Relaxed structures from a DFT study of Hf on Li's site in LiTaO3 (R3c)

They can include metastable forms and reference structures, such as a clean host or a free molecule. Learned potentials proposed many of the starting structures, and made any amorphous part.

A periodic cell (HfLi15O48Ta16, charge +3), relaxed in r2SCAN:
80
Lattice="5.1374 -8.8982 0 -5.1374 -8.8982 0 -5.1374 -2.9661 -9.201" pbc="T T T"
Li -7.657 -16.273 -9.16
Li -2.626 -16.295 -9.163
Li -5.116 -11.921 -9.165
Hf 0.003 -11.869 -9.178
Ta -7.557 -10.331 -8.484
Ta -2.689 -10.275 -8.481
Ta -5.168 -6.09 -8.487
Ta -5.138 -14.828 -8.442
O -4.216 -19.569 -7.636
O -1.493 -11.661 -7.631
O -4.561 -4.361 -7.638
O -4.122 -16.157 -7.508
O -6.794 -15.04 -7.508
O -1.652 -15.042 -7.504
O -4.488 -13.283 -7.515
O -6.694 -11.706 -7.503
O -4.236 -10.566 -7.487
O -7.03 -8.841 -7.489
O -1.917 -8.837 -7.513
O -4.137 -7.286 -7.488
Li -5.122 -17.799 -6.922
Li -2.566 -13.334 -6.919
Li -2.587 -4.453 -6.927
Li -5.135 -8.897 -6.738
Ta -2.583 -16.31 -6.145
Ta -5.132 -11.883 -6.144
Ta 0.002 -11.869 -6.08
Ta -2.557 -7.404 -6.144
O -3.58 -17.658 -5.224
O -3.23 -14.78 -5.195
O -6.128 -13.203 -5.19
O -1.001 -13.208 -5.235
O -3.467 -12.068 -5.219
O -5.765 -10.338 -5.206
O -0.659 -10.325 -5.237
O -3.568 -8.724 -5.203
O -6.072 -7.625 -5.198
O -0.911 -7.607 -5.191
O -3.222 -5.864 -5.225
O -3.472 -3.162 -5.234
Li -5.136 -14.828 -4.608
Li -7.675 -10.367 -4.597
Li -2.593 -10.366 -4.592
Li -5.134 -5.961 -4.59
Ta -2.589 -13.379 -3.889
Ta -5.137 -8.897 -3.87
Ta -0.015 -8.864 -3.892
Ta -2.531 -4.45 -3.889
O -1.632 -18.01 -2.883
O -1.56 -14.655 -2.91
O -4.226 -13.542 -2.907
O 0.928 -13.528 -2.922
O -1.904 -11.83 -2.927
O -4.13 -10.203 -2.883
O 0.981 -10.229 -2.921
O -1.633 -9.113 -2.91
O -4.504 -7.371 -2.887
O 0.662 -7.363 -2.909
O -1.569 -5.785 -2.907
O -1.932 -2.919 -2.917
Li -2.53 -16.315 -2.291
Li -5.148 -11.831 -2.295
Li -2.587 -7.439 -2.3
Li 0.001 -11.862 -2.246
Ta 0.058 -14.731 -1.635
Ta -2.506 -10.481 -1.64
Ta 2.457 -10.388 -1.637
Ta 0.001 -5.936 -1.634
O -0.983 -16.158 -0.631
O -0.638 -13.287 -0.612
O -3.585 -11.683 -0.602
O 1.556 -11.705 -0.608
O -0.915 -10.594 -0.606
O -3.223 -8.861 -0.637
O 1.96 -8.844 -0.607
O -0.976 -7.277 -0.622
O -3.497 -6.158 -0.602
O 1.651 -6.107 -0.621
O -0.671 -4.414 -0.624
O -0.924 -1.677 -0.63

A periodic cell (HfLi37O114Ta38, charge +3), relaxed in r2SCAN:
190
Lattice="7.706 10.3812 4.6005 12.8434 -1.483 -4.6005 -5.1374 11.8642 -4.6005" pbc="T T T"
Hf 7.708 10.381 -9.18
O 8.296 8.988 -7.66
O 6.206 10.569 -7.66
O 8.619 11.589 -7.66
Li 5.133 8.904 -6.9
Li 10.268 8.89 -6.904
Li 7.714 13.349 -6.901
Ta 10.305 5.931 -6.163
Ta 2.554 10.356 -6.163
Ta 10.262 14.856 -6.163
Ta 7.707 10.381 -6.106
O 9.624 7.477 -5.252
O 6.714 9.043 -5.255
O 4.233 10.176 -5.252
O 9.364 10.191 -5.256
O 7.046 11.913 -5.256
O 9.266 13.494 -5.25
O 12.196 3.022 -5.232
O 9.277 4.616 -5.219
O 6.789 5.721 -5.233
O 11.934 5.732 -5.215
O 4.498 7.464 -5.231
O 1.567 9.047 -5.214
O 11.842 9.061 -5.229
O -0.911 10.177 -5.231
O 1.93 11.907 -5.222
O 12.204 11.918 -5.234
O 4.131 13.508 -5.232
O 6.784 14.622 -5.231
O 11.916 14.624 -5.221
O 9.622 16.368 -5.216
O 11.839 17.949 -5.23
Li 10.28 2.995 -4.58
Li 2.57 7.408 -4.568
Li 7.71 7.402 -4.565
Li 12.851 7.418 -4.568
Li 0.025 11.845 -4.58
Li 5.127 11.867 -4.564
Li 10.286 11.872 -4.565
Li 7.701 16.316 -4.568
Li 12.817 16.302 -4.58
Ta 10.149 0.091 -3.912
Ta 7.723 4.451 -3.891
Ta 12.852 4.45 -3.866
Ta -0.004 8.89 -3.866
Ta 5.116 8.894 -3.874
Ta 10.288 8.881 -3.875
Ta 2.562 13.33 -3.891
Ta -2.427 13.411 -3.912
Ta 7.714 13.368 -3.874
Ta 12.833 13.361 -3.891
Ta 15.397 17.641 -3.912
Ta 10.27 17.803 -3.866
O 8.602 -0.18 -2.916
O 5.778 1.537 -2.936
O 10.929 1.528 -2.939
O 3.566 3.128 -2.928
O 8.713 3.118 -2.935
O 13.86 3.114 -2.933
O 6.055 4.247 -2.932
O 11.199 4.235 -2.927
O 3.213 5.985 -2.933
O 8.351 5.978 -2.929
O 13.49 5.978 -2.922
O 0.999 7.576 -2.92
O 6.143 7.585 -2.935
O 11.281 7.569 -2.929
O -1.665 8.688 -2.934
O 3.483 8.694 -2.93
O 8.629 8.69 -2.94
O 13.762 8.69 -2.933
O 0.637 10.432 -2.927
O 5.78 10.43 -2.941
O 10.91 10.428 -2.937
O 16.059 10.425 -2.93
O -1.573 12.02 -2.936
O 3.569 12.027 -2.927
O 8.71 12.027 -2.938
O 13.845 12.019 -2.93
O 0.912 13.143 -2.936
O 6.066 13.135 -2.937
O 11.199 13.143 -2.928
O 16.332 13.135 -2.935
O -1.888 14.889 -2.917
O 3.22 14.88 -2.933
O 8.356 14.885 -2.931
O 13.494 14.887 -2.937
O 16.406 16.438 -2.915
O 1.01 16.476 -2.933
O 6.144 16.472 -2.931
O 11.284 16.48 -2.925
O 3.494 17.595 -2.929
O 8.629 17.594 -2.922
O 13.764 17.6 -2.938
O 10.925 19.346 -2.935
Li 5.139 5.947 -2.275
Li 10.276 5.929 -2.282
Li 15.386 5.913 -2.274
Li -0.002 5.963 -2.274
Li 2.566 10.38 -2.281
Li 7.706 10.38 -2.284
Li 12.829 10.373 -2.275
Li 5.151 14.821 -2.275
Li 10.276 14.832 -2.282
Li 7.735 19.265 -2.273
Li 7.683 1.5 -2.249
Li 0.027 14.841 -2.249
Li 15.408 14.8 -2.249
Ta 0.049 3.072 -1.665
Ta 17.866 7.403 -1.666
Ta 5.206 20.668 -1.665
Ta 5.164 2.999 -1.622
Ta 10.279 2.957 -1.586
Ta 2.566 7.41 -1.576
Ta 7.708 7.413 -1.588
Ta 12.85 7.414 -1.576
Ta -0.008 11.864 -1.586
Ta 5.137 11.863 -1.588
Ta 10.276 11.864 -1.589
Ta 15.371 11.869 -1.622
Ta 2.586 16.273 -1.622
Ta 7.705 16.318 -1.576
Ta 12.85 16.32 -1.586
O 1.898 0.038 -0.661
O 19.571 10.523 -0.66
O 17.075 11.673 -0.65
O 1.907 17.849 -0.651
O 1.654 20.584 -0.661
O 4.142 1.624 -0.65
O 1.637 2.746 -0.627
O 6.779 2.755 -0.631
O 4.487 4.491 -0.627
O 9.62 4.492 -0.632
O 1.559 6.09 -0.627
O 6.696 6.096 -0.633
O 11.839 6.087 -0.633
O 4.212 7.205 -0.625
O 9.355 7.206 -0.626
O 14.499 7.203 -0.628
O 7.066 8.947 -0.631
O 12.207 8.945 -0.626
O 17.358 8.945 -0.628
O 1.923 8.952 -0.635
O 4.134 10.543 -0.625
O 9.273 10.544 -0.629
O 14.421 10.539 -0.625
O 11.925 11.648 -0.634
O 1.65 11.672 -0.631
O 6.785 11.656 -0.63
O 4.503 13.402 -0.634
O 9.635 13.398 -0.627
O 14.777 13.392 -0.632
O 1.567 14.999 -0.63
O 6.704 14.997 -0.623
O 11.853 14.983 -0.63
O 4.216 16.117 -0.626
O 9.361 16.107 -0.635
O 7.066 17.854 -0.629
O 4.129 19.458 -0.626
Li 7.691 4.449 0.013
Li 2.564 4.47 0.03
Li 5.141 8.894 -0.012
Li 10.278 8.9 -0.012
Li 15.398 8.882 0.029
Li 7.704 13.347 -0.011
Li 12.852 13.332 0.013
Li 2.579 13.361 0.013
Li 5.16 17.79 0.03
Ta 5.133 5.924 0.71
Ta 10.261 5.886 0.68
Ta 2.536 10.416 0.68
Ta 7.706 10.381 0.689
Ta 12.852 10.381 0.71
Ta 5.133 14.838 0.71
Ta 10.321 14.841 0.68
O 3.489 5.721 1.68
O 10.942 7.447 1.658
O 5.772 7.47 1.671
O 3.546 9.048 1.661
O 8.706 9.071 1.69
O 13.852 9.06 1.681
O 6.071 10.173 1.689
O 11.197 10.164 1.672
O 8.343 11.904 1.688
O 6.15 13.514 1.674
O 8.631 14.652 1.659
O 5.779 16.366 1.679
Li 7.696 7.425 2.275
Li 5.151 11.867 2.276
Li 10.271 11.851 2.272

A periodic cell (HfLi15O48Ta16, charge +3), relaxed in HSE06:
80
Lattice="5.1374 -8.8982 0 -5.1374 -8.8982 0 -5.1374 -2.9661 -9.201" pbc="T T T"
Li -7.657 -16.274 -9.17
Li -2.626 -16.296 -9.173
Li -5.116 -11.923 -9.175
Hf 0.003 -11.867 -9.178
Ta -7.562 -10.331 -8.479
Ta -2.682 -10.283 -8.477
Ta -5.165 -6.084 -8.481
Ta -5.138 -14.829 -8.441
O -4.207 -19.578 -7.634
O -1.488 -11.653 -7.629
O -4.573 -4.358 -7.634
O -4.12 -16.141 -7.503
O -1.641 -15.055 -7.503
O -6.782 -15.05 -7.507
O -4.504 -13.286 -7.511
O -6.689 -11.689 -7.499
O -4.221 -10.574 -7.486
O -7.046 -8.847 -7.488
O -1.937 -8.839 -7.51
O -4.138 -7.269 -7.485
Li -5.126 -17.801 -6.934
Li -7.721 -13.351 -6.938
Li -2.566 -13.338 -6.932
Li -5.135 -8.899 -6.748
Ta -2.582 -16.314 -6.147
Ta -5.129 -11.881 -6.147
Ta 0 -11.866 -6.089
Ta -2.559 -7.404 -6.147
O -3.583 -17.641 -5.218
O -3.213 -14.785 -5.195
O -6.129 -13.185 -5.188
O -1 -13.189 -5.23
O -3.479 -12.079 -5.215
O -5.749 -10.341 -5.203
O -0.641 -10.332 -5.233
O -3.572 -8.708 -5.199
O -6.081 -7.637 -5.196
O -0.924 -7.616 -5.19
O -3.204 -5.868 -5.221
O -3.487 -3.171 -5.231
Li -5.135 -14.829 -4.622
Li -7.675 -10.368 -4.61
Li -2.592 -10.367 -4.605
Li -5.134 -5.963 -4.602
Ta -2.588 -13.385 -3.892
Ta -5.138 -8.898 -3.866
Ta -0.021 -8.867 -3.894
Ta -2.531 -4.448 -3.892
O -1.619 -18.02 -2.879
O -1.558 -14.64 -2.905
O -4.212 -13.552 -2.906
O 0.938 -13.54 -2.918
O -1.921 -11.831 -2.922
O -4.129 -10.186 -2.875
O 0.986 -10.214 -2.916
O -1.623 -9.123 -2.907
O -4.52 -7.376 -2.882
O 0.645 -7.369 -2.908
O -1.567 -5.768 -2.904
O -1.948 -2.923 -2.912
Li -2.53 -16.318 -2.302
Li 0 -11.865 -2.256
Li -5.15 -11.831 -2.307
Li -2.589 -7.443 -2.309
Ta 0.057 -14.733 -1.63
Ta -2.509 -10.479 -1.633
Ta 2.457 -10.386 -1.634
Ta 0.003 -5.936 -1.64
O -0.985 -16.149 -0.625
O -0.623 -13.289 -0.609
O -3.587 -11.666 -0.599
O 1.554 -11.69 -0.605
O -0.924 -10.603 -0.604
O -3.217 -8.858 -0.628
O 1.976 -8.848 -0.606
O -0.98 -7.258 -0.617
O -3.508 -6.168 -0.6
O 1.64 -6.121 -0.616
O -0.651 -4.416 -0.62
O -0.93 -1.683 -0.625

A periodic cell (HfLi15O48Ta16, charge +2, net moment 1 μB), relaxed in HSE06:
80
Lattice="5.1374 -8.8982 0 -5.1374 -8.8982 0 -5.1374 -2.9661 -9.201" pbc="T T T"
Li -7.661 -16.284 -9.191
Li -2.609 -16.292 -9.19
Li -5.124 -11.914 -9.193
Hf 0.003 -11.868 -9.022
Ta -5.137 -14.83 -8.454
Ta -7.555 -10.32 -8.491
Ta -2.697 -10.281 -8.491
Ta -5.156 -6.095 -8.492
O -4.168 -19.48 -7.588
O -1.583 -11.659 -7.574
O -4.51 -4.447 -7.578
O -4.116 -16.137 -7.512
O -6.779 -15.056 -7.516
O -1.636 -15.046 -7.511
O -4.51 -13.286 -7.52
O -6.697 -11.689 -7.505
O -4.252 -10.56 -7.503
O -7.018 -8.829 -7.502
O -1.929 -8.849 -7.514
O -4.134 -7.303 -7.499
Li -5.129 -17.785 -6.905
Li -7.7 -13.36 -6.914
Li -2.58 -13.348 -6.903
Li -5.135 -8.899 -6.753
Ta -2.572 -16.311 -6.156
Ta -5.133 -11.874 -6.156
Ta -2.563 -7.412 -6.155
Ta 0.002 -11.868 -6.148
O -3.572 -17.631 -5.223
O -3.217 -14.787 -5.208
O -6.125 -13.187 -5.201
O -1.017 -13.197 -5.213
O -3.489 -12.073 -5.22
O -5.755 -10.337 -5.206
O -0.639 -10.313 -5.209
O -3.569 -8.717 -5.201
O -6.074 -7.631 -5.2
O -0.924 -7.611 -5.2
O -3.201 -5.879 -5.227
O -3.463 -3.174 -5.218
Li -5.137 -14.829 -4.629
Li -7.69 -10.37 -4.624
Li -2.576 -10.378 -4.619
Li -5.132 -5.949 -4.614
Ta -2.553 -13.379 -3.913
Ta -5.137 -8.898 -3.861
Ta -0.032 -8.898 -3.914
Ta -2.553 -4.419 -3.915
O -1.628 -18.017 -2.896
O -1.564 -14.651 -2.898
O -4.204 -13.553 -2.922
O 0.938 -13.551 -2.918
O -1.929 -11.826 -2.916
O -4.128 -10.195 -2.89
O 0.998 -10.209 -2.91
O -1.63 -9.112 -2.899
O -4.511 -7.369 -2.9
O 0.646 -7.377 -2.92
O -1.565 -5.76 -2.924
O -1.934 -2.925 -2.901
Li -2.55 -16.322 -2.307
Li -0.001 -11.864 -2.277
Li -5.138 -11.846 -2.308
Li -2.582 -7.424 -2.317
Ta 0 -5.936 -1.686
Ta 0.052 -14.756 -1.626
Ta -2.524 -10.462 -1.63
Ta 2.481 -10.383 -1.629
O -0.969 -16.163 -0.615
O -0.62 -13.294 -0.615
O -3.586 -11.68 -0.61
O 1.559 -11.687 -0.609
O -0.929 -10.602 -0.609
O -3.232 -8.866 -0.609
O 1.968 -8.844 -0.612
O -0.985 -7.255 -0.64
O -3.496 -6.159 -0.614
O 1.638 -6.125 -0.634
O -0.645 -4.421 -0.635
O -0.923 -1.667 -0.61

A periodic cell (HfLi15O48Ta16, charge +3), relaxed in DD-RSH-CAM:
80
Lattice="5.1374 -8.8982 0 -5.1374 -8.8982 0 -5.1374 -2.9661 -9.201" pbc="T T T"
Li -7.653 -16.275 -9.178
Li -2.627 -16.292 -9.182
Li -5.119 -11.927 -9.183
Hf 0.002 -11.866 -9.164
Ta -7.564 -10.331 -8.48
Ta -2.681 -10.285 -8.479
Ta -5.165 -6.083 -8.482
Ta -5.138 -14.829 -8.443
O -4.197 -19.587 -7.635
O -1.485 -11.638 -7.629
O -4.586 -4.363 -7.636
O -4.113 -16.123 -7.5
O -6.77 -15.065 -7.503
O -1.631 -15.07 -7.5
O -4.524 -13.29 -7.508
O -6.68 -11.672 -7.497
O -4.208 -10.591 -7.481
O -7.067 -8.85 -7.482
O -1.956 -8.841 -7.507
O -4.131 -7.248 -7.48
Li -5.129 -17.796 -6.945
Li -7.713 -13.352 -6.948
Li -2.57 -13.343 -6.943
Li -5.136 -8.9 -6.753
Ta -2.581 -16.313 -6.148
Ta -5.129 -11.881 -6.147
Ta 0.001 -11.867 -6.104
Ta -2.559 -7.405 -6.148
O -3.59 -17.622 -5.212
O -3.194 -14.787 -5.189
O -6.137 -13.168 -5.182
O -1.006 -13.17 -5.226
O -3.491 -12.094 -5.209
O -5.734 -10.342 -5.202
O -0.622 -10.335 -5.23
O -3.578 -8.694 -5.197
O -6.09 -7.649 -5.195
O -0.935 -7.631 -5.184
O -3.185 -5.871 -5.215
O -3.5 -3.185 -5.227
Li -5.135 -14.829 -4.638
Li -7.675 -10.366 -4.621
Li -2.594 -10.368 -4.616
Li -5.133 -5.964 -4.614
Ta -2.587 -13.386 -3.892
Ta -5.138 -8.898 -3.87
Ta -0.022 -8.865 -3.893
Ta -2.529 -4.447 -3.892
O -1.609 -18.031 -2.875
O -1.55 -14.627 -2.903
O -4.201 -13.57 -2.902
O 0.949 -13.557 -2.913
O -1.94 -11.834 -2.917
O -4.125 -10.172 -2.87
O 0.994 -10.195 -2.91
O -1.615 -9.136 -2.904
O -4.535 -7.38 -2.877
O 0.624 -7.369 -2.903
O -1.557 -5.749 -2.899
O -1.964 -2.923 -2.909
Li -2.529 -16.32 -2.313
Li 0 -11.865 -2.264
Li -5.15 -11.83 -2.318
Li -2.591 -7.444 -2.32
Ta 0.059 -14.734 -1.63
Ta -2.509 -10.482 -1.634
Ta 2.458 -10.384 -1.633
Ta 0.003 -5.936 -1.639
O -0.983 -16.143 -0.62
O -0.606 -13.293 -0.606
O -3.594 -11.653 -0.599
O 1.549 -11.674 -0.602
O -0.936 -10.616 -0.601
O -3.212 -8.864 -0.623
O 1.989 -8.849 -0.606
O -0.993 -7.241 -0.614
O -3.515 -6.18 -0.6
O 1.632 -6.14 -0.613
O -0.63 -4.413 -0.618
O -0.935 -1.684 -0.619

A periodic cell (HfLi15O48Ta16, charge +2, net moment 1 μB), relaxed in DD-RSH-CAM:
80
Lattice="5.1374 -8.8982 0 -5.1374 -8.8982 0 -5.1374 -2.9661 -9.201" pbc="T T T"
Li -2.61 -16.289 -9.199
Hf 0.003 -11.868 -9.02
Ta -5.137 -14.83 -8.457
Ta -7.555 -10.317 -8.494
Ta -2.699 -10.283 -8.494
Ta -5.153 -6.097 -8.495
O -4.162 -19.494 -7.598
O -1.574 -11.647 -7.586
O -4.524 -4.445 -7.59
O -4.11 -16.119 -7.51
O -6.767 -15.07 -7.513
O -1.623 -15.062 -7.51
O -4.528 -13.29 -7.517
O -6.691 -11.669 -7.504
O -4.238 -10.574 -7.5
O -1.949 -8.854 -7.513
O -7.036 -8.833 -7.5
O -4.129 -7.286 -7.497
Li -5.131 -17.784 -6.913
Li -7.698 -13.359 -6.923
Li -2.58 -13.35 -6.911
Li -5.135 -8.899 -6.761
Ta -2.574 -16.31 -6.156
Ta -5.133 -11.875 -6.156
Ta -2.561 -7.412 -6.155
Ta 0.003 -11.868 -6.143
O -3.578 -17.614 -5.22
O -3.2 -14.791 -5.202
O -6.13 -13.171 -5.196
O -1.03 -13.186 -5.208
O -3.501 -12.087 -5.218
O -5.739 -10.339 -5.205
O -0.625 -10.307 -5.203
O -3.575 -8.701 -5.2
O -6.084 -7.644 -5.199
O -0.936 -7.624 -5.195
O -3.184 -5.883 -5.223
O -3.466 -3.19 -5.211
Li -5.137 -14.829 -4.637
Li -7.69 -10.37 -4.633
Li -2.577 -10.378 -4.627
Li -5.132 -5.95 -4.622
Ta -2.55 -13.377 -3.913
Ta -5.137 -8.898 -3.864
Ta -0.032 -8.901 -3.914
Ta -2.555 -4.418 -3.915
O -1.615 -18.029 -2.893
O -1.557 -14.636 -2.893
O -4.192 -13.568 -2.918
O 0.95 -13.567 -2.91
O -1.949 -11.828 -2.908
O -4.124 -10.178 -2.887
O 1.006 -10.191 -2.902
O -1.62 -9.125 -2.893
O -4.527 -7.374 -2.897
O 0.627 -7.379 -2.917
O -1.558 -5.743 -2.921
O -1.949 -2.927 -2.895
Li -2.549 -16.323 -2.315
Li -0.001 -11.865 -2.286
Li -5.137 -11.844 -2.315
Li -2.583 -7.424 -2.325
Ta 0.001 -5.936 -1.69
Ta 0.052 -14.762 -1.627
Ta -2.529 -10.459 -1.63
Ta 2.486 -10.379 -1.63
O -0.965 -16.161 -0.603
O -0.601 -13.3 -0.613
O -3.591 -11.666 -0.61
O 1.555 -11.668 -0.607
O -0.944 -10.615 -0.607
O -3.234 -8.871 -0.599
O 1.983 -8.847 -0.611
O -0.993 -7.237 -0.637
O -3.506 -6.171 -0.613
O 1.628 -6.14 -0.632
O -0.627 -4.421 -0.633
O -0.926 -1.664 -0.599
Li -2.521 -13.319 0.001
Li 0.011 -8.951 -0.001
